Relaxed structures: MoN

Biaxial strain was applied to MoN in the (0001) plane. Positive strain is tensile. The atoms and the rest of the lattice relaxed, so that the only stress is the imposed one.

MoN (P63mc), -1.2% biaxial strain in the (0001) plane, relaxed in PBE (VASP):
{"group": "P6_3mc", "cell": {"a": 5.681, "c": 5.707}, "sites": [["Mo", "2a", 0, 0, 0.4845], ["Mo", "6c", 0.0207, 0.5103, 0.9928], ["N", "2b", "1/3", "2/3", 0.7222], ["N", "6c", 0.1667, 0.3333, 0.2473]]}

MoN (P63mc), -2.4% biaxial strain in the (0001) plane, relaxed in PBE (VASP):
{"group": "P6_3mc", "cell": {"a": 5.612, "c": 5.751}, "sites": [["Mo", "2a", 0, 0, 0.4848], ["Mo", "6c", 0.0173, 0.5086, 0.9924], ["N", "2b", "1/3", "2/3", 0.7242], ["N", "6c", 0.1668, 0.3335, 0.2469]]}

MoN (P63mc), -3.6% biaxial strain in the (0001) plane, relaxed in PBE (VASP):
{"group": "P6_3mc", "cell": {"a": 5.543, "c": 5.795}, "sites": [["Mo", "2a", 0, 0, 0.4858], ["Mo", "6c", 0.0131, 0.5065, 0.9923], ["N", "2b", "1/3", "2/3", 0.7269], ["N", "6c", 0.1668, 0.3337, 0.2458]]}

MoN (P63mc), -3.6% biaxial strain in the (0001) plane, other dimensions held, relaxed in PBE (VASP):
{"group": "P6_3mc", "cell": {"a": 5.543, "c": 5.666}, "sites": [["Mo", "2a", 0, 0, 0.4877], ["Mo", "6c", 0.0147, 0.5074, 0.9917], ["N", "2b", "1/3", "2/3", 0.7253], ["N", "6c", 0.1668, 0.3336, 0.2463]]}
